Relaxed structures from a DFT study of As on F's site in MgF2 (P42/mnm)

They can include metastable forms and reference structures, such as a clean host or a free molecule. Learned potentials proposed many of the starting structures, and made any amorphous part.

A periodic cell (AsF127Mg64, charge -1, atomic moments summing to 0.5 μB), relaxed in r2SCAN:
192
Lattice="-9.2388 -9.2388 0 9.2388 -9.2388 0 0 -9.2388 12.1788" pbc="T T T"
F -1.821 -14.939 0.012
Mg -4.57 -13.903 -0.001
F 1.381 -12.431 -0.001
F 5.971 -7.855 0
F -5.788 -6.038 0
F -1.478 -1.6 0.001
Mg -0.188 -0.277 -0.001
Mg -2.319 -16.181 1.503
F -5.529 -12.952 1.507
F 3.721 -12.961 1.547
F -0.878 -12.944 1.534
Mg -6.928 -11.566 1.517
Mg -2.292 -11.569 1.511
Mg 2.292 -11.577 1.536
F -3.696 -10.152 1.521
F 5.517 -10.179 1.537
F 0.926 -10.134 1.52
F 3.693 -8.351 1.517
F -5.495 -8.32 1.536
F -0.911 -8.342 1.525
Mg -2.301 -6.937 1.527
Mg 2.319 -6.932 1.519
F 0.916 -5.536 1.52
F -0.934 -3.76 1.532
Mg 2.457 -16.04 1.568
F -3.796 -14.817 1.586
Mg 6.898 -11.595 1.572
F -8.401 -10.264 1.55
F -3.649 -5.494 1.551
F -1.255 -17.856 1.7
F 1.226 -14.461 1.768
Mg -0.009 -18.49 3.04
F -1.357 -15.273 3.021
Mg -4.639 -13.856 3.048
F -3.224 -12.457 3.036
F -6.017 -10.643 3.032
F -1.387 -10.649 3.044
F 3.241 -10.643 3.049
Mg -4.614 -9.241 3.043
Mg 0.01 -9.249 3.046
Mg 4.624 -9.235 3.043
F 1.394 -7.838 3.038
Mg 0.005 -4.632 3.047
F 1.408 -17.062 3.063
F -3.3 -17.018 3.083
F 3.348 -15.303 3.143
Mg 4.642 -13.855 3.071
Mg 0.012 -13.804 3.082
F -7.827 -12.485 3.051
F 6.002 -12.463 3.09
F 1.345 -12.326 3.126
F 7.876 -10.752 3.1
F -3.216 -7.835 3.056
F -1.377 -6.043 3.054
F 3.199 -6.019 3.058
Mg -2.303 -16.158 4.546
F 0.921 -19.378 4.57
F -0.926 -17.582 4.574
F 3.709 -17.588 4.579
Mg 2.307 -16.178 4.58
F -3.692 -14.74 4.569
F 0.938 -14.743 4.596
F 5.571 -14.745 4.597
F -0.934 -12.958 4.596
F 3.703 -12.95 4.582
F 8.319 -12.984 4.579
F -5.538 -12.945 4.565
Mg 6.935 -11.563 4.598
Mg -6.931 -11.541 4.553
Mg -2.314 -11.549 4.552
Mg 2.329 -11.514 4.59
F -3.695 -10.14 4.561
F 0.936 -10.106 4.59
F 5.547 -10.143 4.57
F 3.688 -8.354 4.574
F -0.915 -8.339 4.563
Mg -2.298 -6.929 4.578
Mg 2.306 -6.942 4.562
F 0.919 -5.534 4.566
F 1.395 -21.675 6.073
F -1.388 -19.887 6.107
Mg -4.604 -18.475 6.085
Mg -0.007 -18.47 6.08
F -3.221 -17.065 6.082
F 1.386 -17.066 6.091
F 6.02 -17.066 6.095
F -6.001 -15.273 6.07
F -1.374 -15.277 6.074
F 3.236 -15.274 6.103
Mg -9.225 -13.862 6.08
Mg -4.621 -13.857 6.077
Mg 0.013 -13.862 6.095
Mg 4.618 -13.858 6.097
F -3.238 -12.44 6.069
F 1.397 -12.439 6.101
F 6.001 -12.443 6.104
F -5.994 -10.638 6.064
F -1.388 -10.647 6.068
F 3.245 -10.643 6.109
Mg -4.602 -9.234 6.089
Mg -0.004 -9.232 6.094
F 1.387 -7.828 6.081
F -1.375 -6.037 6.1
F -0.934 -22.199 7.58
Mg -2.313 -20.79 7.622
Mg 2.331 -20.747 7.582
F -3.694 -19.381 7.613
F 0.938 -19.339 7.582
F -5.531 -17.592 7.595
F -0.917 -17.578 7.612
F 3.689 -17.59 7.6
Mg -6.929 -16.178 7.591
Mg -2.298 -16.166 7.598
Mg 2.306 -16.181 7.612
Mg 6.939 -16.158 7.632
F 0.919 -14.775 7.609
F -8.297 -14.742 7.576
F -3.662 -14.738 7.576
F 5.549 -14.742 7.605
F -0.921 -12.985 7.595
F -5.535 -12.946 7.591
F 3.703 -12.948 7.612
Mg -2.302 -11.562 7.575
Mg 2.31 -11.542 7.621
F -3.69 -10.141 7.605
F 0.925 -10.138 7.604
F -0.922 -8.343 7.602
F 1.338 -21.55 9.043
F -5.877 -15.304 9.021
Mg 0.02 -23.043 9.092
F -3.223 -21.698 9.139
F -1.385 -19.891 9.132
F 3.242 -19.879 9.125
Mg -4.613 -18.481 9.131
Mg 0.011 -18.488 9.128
Mg 4.627 -18.471 9.133
F -7.825 -17.058 9.109
F -3.216 -17.073 9.118
F 1.395 -17.077 9.136
F 5.942 -17.015 9.096
F -1.378 -15.281 9.123
F 3.202 -15.26 9.117
Mg 0.004 -13.87 9.128
Mg 4.605 -13.861 9.129
Mg -4.593 -13.848 9.101
F -3.235 -12.459 9.086
F 1.412 -12.485 9.123
F -1.355 -10.757 9.071
F 3.223 -10.644 9.144
Mg -0.005 -9.251 9.136
F 7.891 -15.274 9.156
F 1.261 -23.676 10.392
F 7.972 -17.879 10.471
F -0.877 -22.19 10.643
F 3.723 -22.199 10.627
Mg 2.291 -20.819 10.637
F 5.517 -19.418 10.639
F -5.492 -17.555 10.638
F -0.91 -17.581 10.65
Mg -2.301 -16.177 10.648
Mg -6.767 -16.024 10.599
F 5.456 -14.814 10.595
F -3.651 -14.734 10.623
F -0.933 -12.997 10.644
Mg -2.337 -11.59 10.603
F 0.839 -10.265 10.627
Mg -2.292 -20.81 10.663
F -3.696 -19.392 10.654
F 0.927 -19.372 10.655
F 3.692 -17.59 10.659
Mg 2.318 -16.172 10.655
Mg 6.939 -16.183 10.682
F 0.916 -14.774 10.654
F 3.711 -12.955 10.668
Mg 2.312 -11.568 10.658
As 0.592 -25.768 12.154
Mg 0.049 -23.189 12.177
F -3.231 -21.687 12.178
F 5.995 -21.703 12.176
F -6.034 -19.872 12.176
F -1.389 -19.882 12.176
F 3.221 -19.915 12.177
Mg -4.624 -18.476 12.176
Mg 0.009 -18.484 12.177
Mg 4.61 -18.514 12.176
F -3.213 -17.076 12.177
F 1.393 -17.071 12.177
F -1.386 -15.285 12.177
F 3.219 -15.266 12.176
Mg -0.006 -13.877 12.177
Mg -4.568 -13.828 12.177
F 1.388 -12.478 12.177

A periodic cell (AsF127Mg64, charge +1, atomic moments summing to 0.6 μB), relaxed in r2SCAN:
192
Lattice="-9.2388 -9.2388 0 9.2388 -9.2388 0 0 -9.2388 12.1788" pbc="T T T"
Mg -4.668 -13.798 0.002
F 1.407 -12.502 0.001
F -6.012 -10.619 0.02
Mg 7.811 -8.97 0.028
F 6.132 -7.925 0.009
F -6.017 -6.037 -0.001
F -1.387 -6.022 0
Mg 0.022 -4.627 0.004
F -3.258 -3.262 0.008
F 0.919 -14.888 1.476
F -3.754 -14.708 1.502
F -0.898 -13.018 1.507
F 3.699 -12.992 1.527
F -5.545 -12.934 1.527
Mg -2.284 -11.567 1.519
Mg 2.309 -11.577 1.522
F -3.676 -10.161 1.514
F 0.93 -10.167 1.511
F 5.607 -10.116 1.48
F -5.447 -8.31 1.548
F -0.895 -8.343 1.51
F 3.735 -8.332 1.505
Mg -2.291 -6.94 1.519
Mg 2.319 -6.929 1.517
F -3.723 -5.554 1.532
F 0.935 -5.531 1.513
F -0.906 -3.754 1.535
Mg 2.489 -16.11 1.62
Mg -2.386 -16.005 1.644
Mg 6.912 -11.662 1.567
Mg -6.942 -11.563 1.563
F -1.168 -17.53 1.79
F -8.335 -10.291 1.769
F 1.417 -17.067 3.014
F -3.205 -12.464 3.038
F 1.421 -12.489 3.034
F -1.369 -10.665 3.031
F 3.251 -10.657 3.017
Mg 0.013 -9.245 3.026
F -3.199 -7.849 3.042
F 1.418 -7.849 3.024
F -1.386 -6.023 3.032
F 3.235 -6.019 3.034
Mg -0.005 -18.509 3.096
F -3.315 -16.983 3.09
F -1.412 -15.204 3.107
F 3.252 -15.236 3.134
Mg 0.032 -13.876 3.054
Mg 4.638 -13.858 3.07
Mg -4.645 -13.822 3.069
F -7.787 -12.53 3.092
F 6 -12.471 3.075
F -5.967 -10.666 3.067
F 7.802 -10.666 3.053
Mg -4.574 -9.273 3.06
Mg 4.63 -9.235 3.052
Mg 0.025 -4.64 3.054
F 0.929 -10.154 4.54
F -0.901 -8.334 4.541
Mg -2.296 -6.928 4.549
Mg 2.322 -6.934 4.547
F 0.92 -19.384 4.618
F -0.915 -17.567 4.598
F 3.716 -17.588 4.561
Mg -2.314 -16.163 4.613
Mg 2.31 -16.2 4.606
F 0.928 -14.785 4.57
F 5.547 -14.763 4.576
F -3.697 -14.743 4.569
F 8.335 -12.953 4.56
F -5.517 -12.936 4.593
F -0.877 -12.948 4.565
F 3.714 -12.94 4.572
Mg -2.283 -11.562 4.562
Mg 6.936 -11.553 4.591
Mg -6.921 -11.543 4.58
Mg 2.323 -11.546 4.563
F -3.67 -10.154 4.582
F 5.542 -10.141 4.561
F 3.698 -8.35 4.566
F 0.914 -5.554 4.572
Mg 0.011 -9.238 6.048
F -1.393 -19.88 6.101
Mg -4.613 -18.479 6.088
Mg 0.001 -18.482 6.12
F -3.221 -17.073 6.112
F 1.393 -17.079 6.112
F -5.995 -15.262 6.06
F -1.378 -15.259 6.108
F 3.233 -15.269 6.102
Mg -9.226 -13.853 6.076
Mg -4.602 -13.85 6.092
Mg 0.02 -13.86 6.092
Mg 4.615 -13.85 6.085
F -7.828 -12.457 6.098
F -3.196 -12.454 6.089
F 6.016 -12.452 6.098
F 1.405 -12.447 6.089
F -5.994 -10.643 6.1
F -1.367 -10.646 6.081
F 3.226 -10.636 6.086
Mg -4.604 -9.247 6.089
F -3.231 -7.828 6.061
F 1.406 -7.847 6.063
F -1.392 -6.012 6.066
F -0.9 -22.184 7.6
Mg -2.299 -20.792 7.616
Mg 2.326 -20.782 7.609
F -3.694 -19.393 7.603
F 0.927 -19.389 7.633
F -5.526 -17.576 7.611
F -0.9 -17.573 7.634
F 3.694 -17.593 7.601
Mg -6.918 -16.168 7.55
Mg -2.288 -16.167 7.624
Mg 2.318 -16.174 7.622
Mg 6.909 -16.147 7.554
F -8.315 -14.767 7.591
F -3.678 -14.76 7.602
F 0.942 -14.752 7.623
F 5.532 -14.731 7.601
F -0.892 -12.954 7.613
F -5.512 -12.936 7.606
F 3.686 -12.942 7.607
Mg -2.276 -11.547 7.594
Mg 2.308 -11.53 7.608
F -3.66 -10.126 7.63
F 0.917 -10.12 7.601
F -0.941 -8.324 7.555
F -5.977 -15.231 9.035
Mg 0.019 -23.09 9.103
F -3.217 -21.699 9.138
F 1.412 -21.705 9.128
F -1.381 -19.895 9.143
Mg -4.581 -18.488 9.117
Mg 0.013 -18.485 9.146
Mg 4.621 -18.47 9.12
F -3.196 -17.082 9.133
F 1.416 -17.083 9.147
F -7.854 -17.029 9.086
F 5.895 -16.961 9.07
F -1.377 -15.257 9.14
F 3.237 -15.262 9.139
F 7.834 -15.223 9.073
Mg -4.594 -13.851 9.104
Mg 0.021 -13.856 9.135
Mg 4.601 -13.832 9.108
F -3.226 -12.456 9.098
F 3.245 -10.641 9.133
Mg -0.033 -9.199 9.055
F 3.252 -19.893 9.157
F 1.37 -12.384 9.167
F -1.332 -10.705 9.163
F 7.971 -17.617 10.37
Mg -6.792 -16.077 10.543
Mg 6.84 -16.022 10.531
F 0.941 -24.021 10.635
F 3.706 -22.223 10.646
Mg 2.305 -20.818 10.649
F -5.46 -17.538 10.619
F -3.711 -14.779 10.641
F 3.705 -12.935 10.642
Mg -2.344 -11.662 10.625
F 1.135 -9.903 10.644
F -0.918 -22.24 10.655
Mg -2.293 -20.797 10.656
F -3.695 -19.4 10.656
F 0.931 -19.404 10.663
F 5.599 -19.357 10.682
F -0.893 -17.578 10.663
F 3.736 -17.567 10.672
Mg -2.285 -16.172 10.654
Mg 2.316 -16.166 10.656
F 0.941 -14.755 10.657
F 5.487 -14.709 10.677
F -0.922 -12.997 10.66
Mg 2.36 -11.547 10.665
As -8.224 -17.77 12.038
F -1.4 -24.598 12.164
Mg 0.013 -23.133 12.159
F -3.215 -21.699 12.177
F -1.366 -19.911 12.176
F 3.229 -19.933 12.175
Mg -4.576 -18.479 12.177
Mg 0.015 -18.488 12.176
Mg 4.547 -18.522 12.176
F -3.199 -17.075 12.171
F 1.427 -17.092 12.175
F 3.235 -15.257 12.176
Mg -4.617 -13.885 12.177
F 1.394 -12.423 12.155
F -1.469 -10.811 12.172

A periodic cell (AsF127Mg64, charge +3, atomic moments summing to 0.6 μB), relaxed in r2SCAN:
192
Lattice="-9.2388 -9.2388 0 9.2388 -9.2388 0 0 -9.2388 12.1788" pbc="T T T"
F -1.351 -15.286 0.038
F 1.387 -12.502 0.005
F 6.025 -7.851 0.006
F 3.207 -6.034 0.006
F 1.308 -3.151 0.015
F -1.445 -1.512 0.023
F -3.464 -7.695 0.19
As 1.536 -16.513 1.282
F -0.938 -17.603 1.531
Mg -2.379 -16.161 1.531
F 0.865 -14.847 1.546
F -3.706 -14.74 1.518
F -5.562 -12.963 1.516
F -0.894 -12.999 1.536
F 3.663 -13.004 1.513
Mg -6.947 -11.583 1.52
Mg -2.29 -11.595 1.525
Mg 6.856 -11.603 1.528
Mg 2.287 -11.542 1.521
F -3.656 -10.169 1.523
F 0.901 -10.167 1.517
F 5.52 -10.157 1.52
F -8.267 -9.977 1.505
F -5.611 -8.619 1.513
F -0.944 -8.398 1.516
F 3.678 -8.36 1.516
Mg -4.847 -6.909 1.531
Mg -2.071 -6.881 1.518
Mg 2.289 -6.941 1.51
F 0.859 -5.537 1.514
F -3.674 -5.428 1.505
F -1 -3.783 1.52
F -3.461 -7.695 2.831
F -3.23 -17.087 3.041
F 1.198 -16.982 3.005
F -1.358 -15.294 3.028
F 3.394 -15.334 3.012
Mg -4.642 -13.859 3.038
F 1.382 -12.495 3.034
F -7.924 -12.397 3.02
F -6.029 -10.716 3.049
F -1.387 -10.687 3.046
F 3.221 -10.695 3.047
F 7.811 -10.732 3.017
Mg 4.594 -9.251 3.042
F 1.352 -7.835 3.023
F 3.209 -6.028 3.014
Mg -0.145 -18.602 3.101
Mg -0.084 -13.791 3.145
Mg 4.576 -13.696 3.136
F -3.236 -12.443 3.052
F 5.975 -12.425 3.07
Mg -4.598 -9.44 3.096
Mg 0 -9.269 3.05
F -1.407 -6.036 3.09
Mg -0.01 -4.607 3.053
F 0.92 -19.347 4.542
F 3.68 -17.599 4.484
F 0.958 -14.759 4.531
F -3.693 -14.749 4.537
F -5.561 -12.955 4.544
F -1.008 -8.349 4.517
F 3.679 -8.349 4.548
Mg 2.3 -6.926 4.526
F -0.938 -17.593 4.561
Mg -2.337 -16.174 4.571
Mg 2.394 -16.106 4.638
F 5.51 -14.728 4.558
F -0.939 -12.956 4.635
F 3.638 -12.962 4.635
F 8.291 -12.966 4.565
Mg -6.964 -11.575 4.583
Mg -2.308 -11.551 4.594
Mg 6.911 -11.555 4.604
Mg 2.27 -11.532 4.591
F -3.664 -10.117 4.607
F 0.888 -10.143 4.567
F 5.532 -10.148 4.556
Mg -2.335 -6.89 4.613
F 0.911 -5.506 4.552
F -6.008 -15.263 6.035
F 1.36 -7.821 6.035
F 1.364 -21.68 6.092
F -1.384 -19.883 6.083
F 3.205 -19.864 6.062
Mg -0.001 -18.464 6.114
Mg 4.599 -18.473 6.119
F -3.245 -17.072 6.083
F 1.405 -17.053 6.057
F 5.968 -17.043 6.079
F -1.373 -15.289 6.065
F 3.256 -15.262 6.136
F 7.833 -15.263 6.105
Mg 0 -13.872 6.13
Mg 9.229 -13.86 6.084
Mg -4.62 -13.846 6.054
F 1.367 -12.453 6.1
F 5.999 -12.451 6.1
F -3.238 -12.427 6.091
F -1.39 -10.627 6.093
F 3.209 -10.643 6.092
Mg -0.025 -9.218 6.08
Mg 4.606 -9.244 6.071
Mg 4.621 -13.839 6.153
Mg -6.931 -16.175 7.514
F -0.926 -22.209 7.607
Mg -2.31 -20.79 7.613
Mg 2.297 -20.775 7.605
F -3.709 -19.383 7.595
F 0.91 -19.365 7.621
F -5.558 -17.583 7.6
F -0.936 -17.567 7.618
F 3.682 -17.575 7.619
Mg -2.325 -16.165 7.59
Mg 2.294 -16.177 7.65
Mg 6.918 -16.167 7.633
F -8.318 -14.78 7.599
F 0.913 -14.77 7.624
F 5.54 -14.759 7.643
F -3.674 -14.731 7.565
F -0.93 -12.953 7.623
F -5.535 -12.92 7.561
F 3.682 -12.945 7.645
Mg -2.293 -11.516 7.605
Mg 2.292 -11.537 7.615
F -3.701 -10.123 7.619
F 0.925 -10.1 7.613
F -0.909 -8.309 7.617
F -5.936 -15.215 8.975
Mg -4.581 -13.797 9.042
Mg 0.007 -23.123 9.093
F -3.243 -21.693 9.132
F 1.388 -21.726 9.133
F -1.399 -19.889 9.127
F 3.214 -19.884 9.13
Mg -4.633 -18.496 9.09
Mg -0.035 -18.469 9.141
Mg 4.608 -18.474 9.143
F -7.79 -17.022 9.146
F -3.292 -17.042 9.146
F -1.411 -15.266 9.12
Mg -0.014 -13.858 9.135
F -3.224 -12.417 9.113
F 1.349 -12.42 9.14
Mg 0.031 -9.194 9.126
F 1.353 -17.069 9.158
F 6.021 -17.08 9.155
F 3.218 -15.274 9.153
F 7.878 -15.292 9.166
Mg 4.603 -13.863 9.154
F -1.362 -10.609 9.161
F 3.205 -10.632 9.159
Mg -6.722 -16.041 10.455
F -0.917 -22.218 10.593
F 3.639 -22.215 10.578
Mg -2.306 -20.81 10.624
Mg 2.277 -20.771 10.63
F -3.667 -19.368 10.61
F 0.886 -19.392 10.65
Mg -2.339 -16.135 10.607
F -3.735 -14.724 10.643
Mg 2.279 -11.57 10.644
Mg -2.325 -11.547 10.614
F 5.537 -19.378 10.661
F -5.577 -17.598 10.738
F -1.016 -17.598 10.7
F 3.682 -17.586 10.667
F 8.38 -17.537 10.719
Mg 2.293 -16.171 10.666
Mg 6.913 -16.165 10.665
F 5.543 -14.756 10.678
F 0.908 -14.745 10.662
F -0.954 -12.964 10.652
F 3.672 -12.963 10.667
F 0.958 -10.044 10.729
F 0.992 -24.092 10.787
Mg -0.086 -23.019 12.112
Mg 4.592 -22.927 12.081
F 5.976 -21.654 12.146
Mg -4.584 -18.683 12.128
F -1.408 -15.276 12.123
F -3.229 -21.692 12.169
F -6.015 -19.96 12.173
F -1.383 -19.942 12.173
F 3.224 -19.935 12.17
Mg 9.053 -18.635 12.162
Mg -0.001 -18.513 12.166
Mg 4.597 -18.487 12.176
F 1.35 -17.077 12.177
F -5.84 -15.344 12.159
Mg 4.594 -13.864 12.175
Mg -0.013 -13.846 12.161

A periodic cell (AsF127Mg64, atomic moments summing to 1.1 μB), relaxed in r2SCAN:
192
Lattice="-9.2388 -9.2388 0 9.2388 -9.2388 0 0 -9.2388 12.1788" pbc="T T T"
F -1.416 -15.313 0
F 3.256 -15.191 -0.001
Mg 0.023 -13.882 0
F -3.217 -12.455 0
F 1.406 -12.468 -0.001
F -1.375 -10.65 0
F 3.222 -10.661 -0.001
F -6.003 -10.64 -0.001
Mg 4.594 -9.283 -0.001
Mg 0.008 -9.235 -0.001
Mg 8.047 -8.947 -0.001
As -8.058 -8.367 0
F 1.428 -7.852 -0.001
F -3.195 -7.831 -0.001
F -1.398 -6.007 0
Mg -4.598 -4.606 -0.001
Mg 0.016 -4.618 -0.001
F -3.236 -3.245 0
F 1.424 -3.242 -0.001
F -1.518 -1.521 0
F -3.761 -14.723 1.496
F 0.948 -14.74 1.548
F -0.914 -12.975 1.512
F -5.536 -12.921 1.537
F 3.72 -12.945 1.537
Mg 2.308 -11.558 1.527
Mg -6.949 -11.545 1.539
Mg -2.301 -11.545 1.516
F 0.922 -10.152 1.514
F -3.69 -10.145 1.514
F 5.552 -10.146 1.521
F -0.894 -8.323 1.515
F 3.749 -8.311 1.495
Mg -2.298 -6.926 1.524
Mg 2.318 -6.922 1.516
F -3.708 -5.525 1.539
F 0.915 -5.543 1.519
F -0.907 -3.737 1.534
Mg 2.45 -16.066 1.605
Mg -2.387 -16.036 1.626
Mg 6.915 -11.626 1.572
F -5.404 -8.25 1.577
F -1.21 -17.573 1.812
F -8.372 -10.329 1.808
F -3.211 -12.456 3.036
F -1.384 -10.642 3.032
F 3.231 -10.629 3.03
Mg 0.009 -9.233 3.032
F 1.423 -7.847 3.027
F -1.388 -6.01 3.04
F 3.228 -6.014 3.039
Mg 0.003 -18.485 3.095
F -3.333 -16.971 3.097
F 1.412 -17.041 3.083
F -1.42 -15.194 3.091
F 3.251 -15.211 3.133
Mg -4.646 -13.82 3.064
Mg 0.017 -13.838 3.063
Mg 4.639 -13.842 3.07
F -7.77 -12.544 3.091
F 6.012 -12.467 3.083
F 1.409 -12.446 3.051
F 7.798 -10.655 3.077
F -5.975 -10.645 3.06
Mg -4.583 -9.246 3.058
Mg 4.621 -9.227 3.056
F -3.184 -7.842 3.056
Mg 0.024 -4.625 3.052
F 0.92 -10.142 4.546
F -0.896 -8.318 4.547
F 0.912 -19.382 4.625
F -0.921 -17.555 4.607
F 3.723 -17.56 4.571
Mg -2.316 -16.152 4.601
Mg 2.31 -16.17 4.608
F 0.918 -14.757 4.579
F 5.547 -14.758 4.579
F -3.705 -14.737 4.569
F -5.518 -12.926 4.589
F -0.894 -12.928 4.573
F 3.723 -12.924 4.575
F 8.341 -12.944 4.567
Mg -6.926 -11.533 4.566
Mg -2.3 -11.544 4.557
Mg 2.322 -11.532 4.572
Mg 6.938 -11.542 4.595
F -3.687 -10.143 4.578
F 5.536 -10.135 4.569
F 3.695 -8.337 4.573
Mg -2.292 -6.917 4.559
Mg 2.316 -6.927 4.555
F 0.908 -5.55 4.574
F -1.394 -19.869 6.109
F 3.23 -19.865 6.091
Mg -4.612 -18.471 6.091
Mg 0.001 -18.47 6.116
F -3.22 -17.063 6.105
F 1.4 -17.074 6.112
F 6.018 -17.064 6.072
F -6.007 -15.252 6.069
F 3.228 -15.251 6.109
F -1.394 -15.24 6.099
Mg -9.225 -13.848 6.082
Mg -4.614 -13.845 6.09
Mg 0.012 -13.845 6.095
Mg 4.624 -13.847 6.087
F -7.826 -12.453 6.095
F -3.21 -12.45 6.077
F 1.412 -12.452 6.082
F 6.029 -12.453 6.098
F -1.394 -10.628 6.069
F 3.233 -10.628 6.087
Mg -4.615 -9.23 6.086
Mg 0.004 -9.23 6.06
F 1.405 -7.837 6.065
F -1.393 -6.003 6.077
F -0.894 -22.17 7.604
Mg -2.3 -20.787 7.62
Mg 2.32 -20.77 7.605
F -3.686 -19.384 7.6
F 0.917 -19.381 7.632
F -5.512 -17.562 7.607
F -0.898 -17.558 7.63
F 3.692 -17.574 7.603
Mg -6.925 -16.171 7.57
Mg -2.292 -16.155 7.619
Mg 2.312 -16.164 7.624
Mg 6.924 -16.152 7.575
F -8.319 -14.761 7.597
F -3.689 -14.754 7.597
F 0.904 -14.786 7.604
F 5.534 -14.738 7.607
F -5.515 -12.921 7.602
F -0.9 -12.942 7.61
F 3.722 -12.927 7.589
Mg -2.302 -11.54 7.581
Mg 2.315 -11.533 7.612
F -3.704 -10.133 7.608
F 0.914 -10.142 7.551
F -0.919 -8.316 7.57
F -5.986 -15.209 9.043
Mg 0.018 -23.079 9.114
F -3.209 -21.698 9.141
F 1.409 -21.686 9.126
F -1.384 -19.884 9.145
F 3.229 -19.867 9.147
Mg -4.581 -18.486 9.12
Mg 0.006 -18.473 9.146
Mg 4.618 -18.464 9.12
F -3.183 -17.081 9.121
F 1.42 -17.086 9.15
F -7.824 -17.042 9.093
F 5.905 -16.971 9.079
F 3.228 -15.253 9.138
F -1.389 -15.247 9.138
F 7.819 -15.195 9.086
Mg 0.022 -13.861 9.127
Mg -4.599 -13.84 9.108
Mg 4.594 -13.822 9.113
F -3.227 -12.464 9.095
F 1.468 -12.543 9.086
F -1.442 -10.655 9.1
F 3.265 -10.645 9.118
Mg 0.005 -9.247 9.082
F 8.03 -17.574 10.364
F 0.868 -10.329 10.369
F 0.948 -23.98 10.63
F 3.721 -22.182 10.64
F -5.403 -17.487 10.599
Mg -6.786 -16.065 10.571
Mg 6.852 -16.037 10.552
F -3.707 -14.762 10.638
F -0.909 -12.974 10.645
F 3.703 -12.922 10.64
Mg -2.325 -11.623 10.607
Mg 2.291 -11.545 10.637
F -0.913 -22.216 10.666
Mg -2.3 -20.786 10.663
Mg 2.307 -20.797 10.651
F -3.688 -19.387 10.664
F 0.921 -19.39 10.663
F 5.551 -19.383 10.655
F -0.895 -17.562 10.663
F 3.748 -17.551 10.682
Mg -2.298 -16.165 10.654
Mg 2.317 -16.161 10.66
F 0.915 -14.78 10.659
F 5.479 -14.723 10.68
Mg -4.678 -23.022 12.178
Mg -4.614 -18.455 12.177
F 6.198 -17.208 12.176
F 3.224 -15.243 12.177
